Crystal record: InAlSi2O7 (C2/m)

InAlSi2O7 was modelled from YScSi2O7 (C2; itself made from Sc2Si2O7 by substitution) by rearranging the Sc and Y atoms into a pattern of space group C2, then replacing Sc by Al, then replacing Y by In.

We optimised the atoms and lattice with plane-wave PBE in VASP, keeping the symmetry. We then ran the hybrid HSE06@PBE (GPAW) on the result. For comparison we relaxed it with the machine-learned potential SevenNet-0+D3(BJ).

Computing times, on virtual CPUs of a shared server
Method | k-points | One run
PBE (VASP) | 4×4×4 | not given
HSE06@PBE (GPAW) | 2×2×2 | 3.3 min on 4 CPUs
SevenNet-0+D3(BJ) | n/a | under 1 s on 1 CPU
One run is the wall time to compute the 22-atom cell from scratch, at fixed geometry with those k-points, plus any analysis of its bands, orbitals and charges, which differs between methods.

data_InAlSi2O7
_symmetry_space_group_name_H-M 'C2/m'
_symmetry_Int_Tables_number 12
_cell_length_a 10.11
_cell_length_b 8.283
_cell_length_c 6.433
_cell_angle_alpha 90
_cell_angle_beta 115.24
_cell_angle_gamma 90
loop_
_atom_site_label
_atom_site_fract_x
_atom_site_fract_y
_atom_site_fract_z
O1 0.1122 0.3376 0.417
O2 0.3969 0.3329 0.1699
O3 0.2081 0 0.2026
O4 0.1327 0 0.5259
O5 0.6409 0 0.0434
Si1 0.8055 0 0.0583
Si2 0.2857 0 0.4851
Al1 0 0.1887 0.5
In1 0 0.2993 0

Property | Method and value
Band gap (eV) | PBE gives 2.71, HSE06@PBE gives 4.48
Formation energy (eV/atom) | PBE gives −2.539, SevenNet-0+D3(BJ) gives −2.645
Volume per atom (Å³) | PBE gives 11.07, SevenNet-0+D3(BJ) gives 10.85
Bulk modulus (GPa) | SevenNet-0+D3(BJ) gives 155
Harmonic-mean electron mass (m_e) | PBE gives 0.454

In PBE the gap is indirect; the valence edge is mainly O p; the conduction edge is mainly In s and O s.

At 0 K, SevenNet-0+D3(BJ) finds no imaginary vibration at the zone centre.